HgMg4S5 (R3m)

This crystal was modelled from HgZn4S5 (R3m; itself made from ZnS by substitution) by replacing Zn by Mg.

PBEsol: plane-wave DFT (VASP), gave the structure
r2SCAN+rVV10: meta-GGA DFT (VASP), at the PBEsol geometry

Computing times, on virtual CPUs of a shared server
Method | k-points | One run
PBEsol (VASP) | 7×7×7 | 2.3 min on 1 CPU
r2SCAN+rVV10 (VASP) | 7×7×7 | 96 min on 1 CPU
One run is the wall time to compute the 10-atom cell from scratch, at fixed geometry with those k-points, plus any analysis of its bands, orbitals and charges, which differs between methods.

Spin-orbit coupling is left out of the properties listed below, though the crystal holds Hg. The formation energy's elemental references include the S8 molecule.

{"space_group": "R3m (No. 160, hexagonal axes)", "abc_angstrom": [4.044, 4.044, 48.946], "angles": [90, 90, 120], "sites": [["S", "3a", 0, 0, 0.3192], ["S", "3a", 0, 0, 0.9146], ["S", "3a", 0, 0, 0.516], ["S", "3a", 0, 0, 0.7836], ["S", "3a", 0, 0, 0.051], ["Mg", "3a", 0, 0, 0.8646], ["Mg", "3a", 0, 0, 0.4661], ["Mg", "3a", 0, 0, 0.7335], ["Mg", "3a", 0, 0, 0.0008], ["Hg", "3a", 0, 0, 0.2674]]}

Mg has 4 S at 2.44 to 2.46 Å; Hg has 4 S at 2.52 to 2.54 Å.

Band gap (eV): PBEsol gives 1.29, r2SCAN+rVV10 gives 1.72
Formation energy (eV/atom): PBEsol gives −1.162
Volume per atom (Å³): PBEsol gives 23.11
Bulk modulus (GPa): PBEsol gives 58
Harmonic-mean electron mass (m_e): PBEsol gives 0.205
Harmonic-mean hole mass (m_e): PBEsol gives 0.45
Shear modulus (GPa): PBEsol gives 17
Debye temperature from elasticity (K): PBEsol gives 270
Highest TO phonon at Γ (cm⁻¹): PBEsol gives 394

In PBEsol the gap is direct; the valence edge is mainly S p; the conduction edge is mainly Hg s and S s.

At 0 K, PBEsol finds no imaginary vibration at the zone centre.